Relaxed structures: LiZnN

In LiZnN, every N atom was replaced by P, As or Sb. Each began in the structure of LiZnN, and the atoms and the lattice relaxed within its symmetry.

LiZnN (F-43m), relaxed in rSCAN (GPAW):
{"group": "F-43m", "cell": {"a": 4.869}, "sites": [["Li", "4d", 0.25, 0.25, 0.75], ["N", "4a", 0, 0, 0], ["Zn", "4c", 0.25, 0.25, 0.25]]}

LiZnN (F-43m), relaxed in AM05 (SIESTA):
{"group": "F-43m", "cell": {"a": 4.868}, "sites": [["Li", "4d", 0.25, 0.25, 0.75], ["N", "4a", 0, 0, 0], ["Zn", "4c", 0.25, 0.25, 0.25]]}

LiZnP (F-43m), relaxed in AM05 (SIESTA):
{"group": "F-43m", "cell": {"a": 5.702}, "sites": [["Li", "4d", 0.25, 0.25, 0.75], ["P", "4a", 0, 0, 0], ["Zn", "4c", 0.25, 0.25, 0.25]]}

LiZnAs (F-43m), relaxed in AM05 (SIESTA):
{"group": "F-43m", "cell": {"a": 5.93}, "sites": [["As", "4a", 0, 0, 0], ["Li", "4d", 0.25, 0.25, 0.75], ["Zn", "4c", 0.25, 0.25, 0.25]]}

LiZnSb (F-43m), relaxed in LDA (GPAW):
{"group": "F-43m", "cell": {"a": 6.21}, "sites": [["Li", "4d", 0.25, 0.25, 0.75], ["Sb", "4a", 0, 0, 0], ["Zn", "4c", 0.25, 0.25, 0.25]]}

LiZnSb (F-43m), relaxed in rSCAN (GPAW):
{"group": "F-43m", "cell": {"a": 6.346}, "sites": [["Li", "4d", 0.25, 0.25, 0.75], ["Sb", "4a", 0, 0, 0], ["Zn", "4c", 0.25, 0.25, 0.25]]}

LiZnSb (F-43m), relaxed in AM05 (SIESTA):
{"group": "F-43m", "cell": {"a": 6.349}, "sites": [["Li", "4d", 0.25, 0.25, 0.75], ["Sb", "4a", 0, 0, 0], ["Zn", "4c", 0.25, 0.25, 0.25]]}
